Relaxed structures: Ba2UMnS6

A uniaxial stress strained Ba2UMnS6 along [110]. Positive strain is tensile. The atoms and the rest of the lattice relaxed, so that the only stress is the imposed one.

Ba2UMnS6 (Fm-3m), +0.5% uniaxial strain along [110], spin-polarized, relaxed in PBEsol (our DFT code):
{"group": "Immm", "cell": {"a": 6.939, "b": 6.987, "c": 9.821}, "sites": [["Ba", "4j", 0, 0.5, 0.2493], ["Mn", "2c", 0, 0, 0.5], ["S", "4i", 0, 0, 0.2562], ["S", "8n", 0.2441, 0.2443, 0.5], ["U", "2a", 0, 0, 0]]}

Ba2UMnS6 (Fm-3m), +0.5% uniaxial strain along [110], spin-polarized, relaxed in r2SCAN (VASP):
{"group": "Immm", "cell": {"a": 7.059, "b": 7.107, "c": 9.991}, "sites": [["Ba", "4j", 0, 0.5, 0.2495], ["Mn", "2c", 0, 0, 0.5], ["S", "4i", 0, 0, 0.253], ["S", "8n", 0.2472, 0.2475, 0.5], ["U", "2a", 0, 0, 0]]}

Ba2UMnS6 (Fm-3m), +1% uniaxial strain along [110], spin-polarized, relaxed in PBEsol (our DFT code):
{"group": "Immm", "cell": {"a": 6.923, "b": 7.022, "c": 9.813}, "sites": [["Ba", "4j", 0, 0.5, 0.2486], ["Mn", "2c", 0, 0, 0.5], ["S", "4i", 0, 0, 0.2562], ["S", "8n", 0.2441, 0.2446, 0.5], ["U", "2a", 0, 0, 0]]}

Ba2UMnS6 (Fm-3m), +1% uniaxial strain along [110], spin-polarized, relaxed in r2SCAN (VASP):
{"group": "Immm", "cell": {"a": 7.045, "b": 7.143, "c": 9.98}, "sites": [["Ba", "4j", 0, 0.5, 0.2489], ["Mn", "2c", 0, 0, 0.5], ["S", "4i", 0, 0, 0.2531], ["S", "8n", 0.2472, 0.2478, 0.5], ["U", "2a", 0, 0, 0]]}

Ba2UMnS6 (Fm-3m), +1.5% uniaxial strain along [110], spin-polarized, relaxed in PBEsol (our DFT code):
{"group": "Immm", "cell": {"a": 6.909, "b": 7.057, "c": 9.802}, "sites": [["Ba", "4j", 0, 0.5, 0.2479], ["Mn", "2c", 0, 0, 0.5], ["S", "4i", 0, 0, 0.2564], ["S", "8n", 0.2441, 0.2449, 0.5], ["U", "2a", 0, 0, 0]]}

Ba2UMnS6 (Fm-3m), +1.5% uniaxial strain along [110], spin-polarized, relaxed in r2SCAN (VASP):
{"group": "Immm", "cell": {"a": 7.032, "b": 7.178, "c": 9.968}, "sites": [["Ba", "4j", 0, 0.5, 0.2483], ["Mn", "2c", 0, 0, 0.5], ["S", "4i", 0, 0, 0.2532], ["S", "8n", 0.2472, 0.2481, 0.5], ["U", "2a", 0, 0, 0]]}

Ba2UMnS6 (Fm-3m), +1.5% uniaxial strain along [110], other dimensions held, spin-polarized, relaxed in PBEsol (our DFT code):
{"group": "Immm", "cell": {"a": 6.953, "b": 7.057, "c": 9.832}, "sites": [["Ba", "4j", 0, 0.5, 0.2485], ["Mn", "2c", 0, 0, 0.5], ["S", "4i", 0, 0, 0.2561], ["S", "8n", 0.2445, 0.2451, 0.5], ["U", "2a", 0, 0, 0]]}

Ba2UMnS6 (Fm-3m), +1.5% uniaxial strain along [110], other dimensions held, spin-polarized, relaxed in r2SCAN (VASP):
{"group": "Immm", "cell": {"a": 7.072, "b": 7.178, "c": 10.001}, "sites": [["Ba", "4j", 0, 0.5, 0.2487], ["Mn", "2c", 0, 0, 0.5], ["S", "4i", 0, 0, 0.2529], ["S", "8n", 0.2477, 0.2483, 0.5], ["U", "2a", 0, 0, 0]]}
